Ca4Cu (P-421c)

The starting structure is a calculated one from the Alexandria database (agm003298237).

We optimised the atoms and lattice with plane-wave PBEsol in our DFT code, keeping the symmetry. We then ran SCAN+rVV10 (VASP) on the result. For comparison we relaxed it with the machine-learned potential SevenNet-l3i5 and r2SCAN (our DFT code).

Computing times, on virtual CPUs of a shared AMD EPYC server
Method | k-points | One run
PBEsol (our DFT code) | 5×5×4 | 37 s on 1 CPU
r2SCAN (our DFT code) | 5×5×4 | 50 s on 1 CPU
SCAN+rVV10 (VASP) | 5×5×4 | not given
HISS (our DFT code) | 5×5×4 | 56 s on 6 CPUs
HSE06 (our DFT code) | 5×5×4 | 61 s on 6 CPUs
SevenNet-l3i5 | n/a | under 1 s on 1 CPU
One run is the wall time to compute the 10-atom cell from scratch, at fixed geometry with those k-points, plus any analysis of its bands, orbitals and charges, which differs between methods.

SCAN+rVV10 is the meta-GGA SCAN with nonlocal correlation for dispersion forces. The density of states is a broadened average over interpolated bands, and can be 20% or more from the value at the Fermi level itself. The k-mesh alone can make changes of about 3% in the density of states, so its trend here is hardly resolved.

Formation energy (eV/atom): PBEsol gives 0.021, SevenNet-l3i5 gives −0.014, r2SCAN gives 0.027
Bulk modulus (GPa): PBEsol gives 23, SevenNet-l3i5 gives 21
Density of states within 0.4 eV of E_F (states/eV per atom): PBEsol gives 0.98, r2SCAN gives 0.90, SCAN+rVV10 gives 0.90
Shear modulus (GPa): PBEsol gives 8, SevenNet-l3i5 gives 8

At 0 K, PBEsol finds no imaginary vibration at the zone centre, though r2SCAN finds almost no stiffness against one strain. In PBEsol it is unstable against its elements.

The crystal is tetragonal (P-421c). Its primitive cell in fractional coordinates:
a, b, c = 6.71, 6.71, 7.257 Å; α, β, γ = 90°, 90°, 90°
Ca 0.8354 0.7352 0.3402
Ca 0.7352 0.1646 0.6598
Ca 0.1646 0.2648 0.3402
Ca 0.2648 0.8354 0.6598
Ca 0.3354 0.7648 0.1598
Ca 0.2352 0.3354 0.8402
Ca 0.6646 0.2352 0.1598
Ca 0.7648 0.6646 0.8402
Cu 0 0 0
Cu 0.5 0.5 0.5